Relaxed structures: BeZnGe2N4

In BeZnGe2N4, a fraction x of the Zn atoms was replaced by Mg. Every composition used one cell of 16 atoms with 2 of these sites, and the atoms and the lattice relaxed.

BeZnGe2N4 (Ama2), relaxed in PBEsol (VASP):
{"group": "Ama2", "cell": {"a": 6.17, "b": 6.172, "c": 8.651}, "sites": [["Be", "4a", 0, 0, 0.506], ["Ge", "4a", 0, 0, 0.9951], ["Ge", "4b", 0.25, 0.2644, 0.249], ["N", "4b", 0.25, 0.0123, 0.1226], ["N", "4b", 0.25, 0.4853, 0.1093], ["N", "8c", 0.0139, 0.2428, 0.3845], ["Zn", "4b", 0.25, 0.2385, 0.749]]}

Be2MgZnGe4N8 (Pm), relaxed in PBEsol (VASP):
{"group": "Pm", "cell": {"a": 5.306, "b": 6.202, "c": 5.338, "beta": 108.6}, "sites": [["Be", "2c", 0.5049, 0.2504, 0.9912], ["Ge", "1a", 0.5135, 0, 0.5189], ["Ge", "1b", 0.9852, 0.5, 0.9848], ["Ge", "2c", 0.9944, 0.2513, 0.5055], ["Mg", "1a", 0.9955, 0, 0.9961], ["N", "1a", 0.1354, 0, 0.3955], ["N", "1a", 0.5948, 0, 0.8761], ["N", "1b", 0.1091, 0.5, 0.3626], ["N", "1b", 0.6243, 0.5, 0.9045], ["N", "2c", 0.1406, 0.2662, 0.8693], ["N", "2c", 0.6262, 0.2358, 0.3584], ["Zn", "1b", 0.5098, 0.5, 0.5126]]}

Be2MgZnGe4N8 (Pm), relaxed in r2SCAN (VASP):
{"group": "Pm", "cell": {"a": 5.313, "b": 6.205, "c": 5.343, "beta": 108.54}, "sites": [["Be", "2c", 0.5054, 0.2503, 0.9907], ["Ge", "1a", 0.5137, 0, 0.5186], ["Ge", "1b", 0.9851, 0.5, 0.9851], ["Ge", "2c", 0.9945, 0.2511, 0.5056], ["Mg", "1a", 0.9953, 0, 0.9965], ["N", "1a", 0.1358, 0, 0.3954], ["N", "1a", 0.5958, 0, 0.8752], ["N", "1b", 0.1077, 0.5, 0.3625], ["N", "1b", 0.625, 0.5, 0.9043], ["N", "2c", 0.1387, 0.2659, 0.8689], ["N", "2c", 0.6276, 0.2352, 0.36], ["Zn", "1b", 0.5093, 0.5, 0.5119]]}

BeMgGe2N4 (Ama2), relaxed in PBEsol (VASP):
{"group": "Ama2", "cell": {"a": 6.237, "b": 6.26, "c": 8.625}, "sites": [["Be", "4a", 0, 0, 0.5076], ["Ge", "4a", 0, 0, 0.9939], ["Ge", "4b", 0.25, 0.2667, 0.2485], ["Mg", "4b", 0.25, 0.2458, 0.7491], ["N", "4b", 0.25, 0.0173, 0.1208], ["N", "4b", 0.25, 0.4853, 0.1099], ["N", "8c", 0.0166, 0.2447, 0.3851]]}

BeMgGe2N4 (Ama2), relaxed in r2SCAN (VASP):
{"group": "Ama2", "cell": {"a": 6.234, "b": 6.263, "c": 8.632}, "sites": [["Be", "4a", 0, 0, 0.5082], ["Ge", "4a", 0, 0, 0.9938], ["Ge", "4b", 0.25, 0.2665, 0.2485], ["Mg", "4b", 0.25, 0.246, 0.7491], ["N", "4b", 0.25, 0.0171, 0.1207], ["N", "4b", 0.25, 0.4856, 0.1108], ["N", "8c", 0.0162, 0.2459, 0.3845]]}
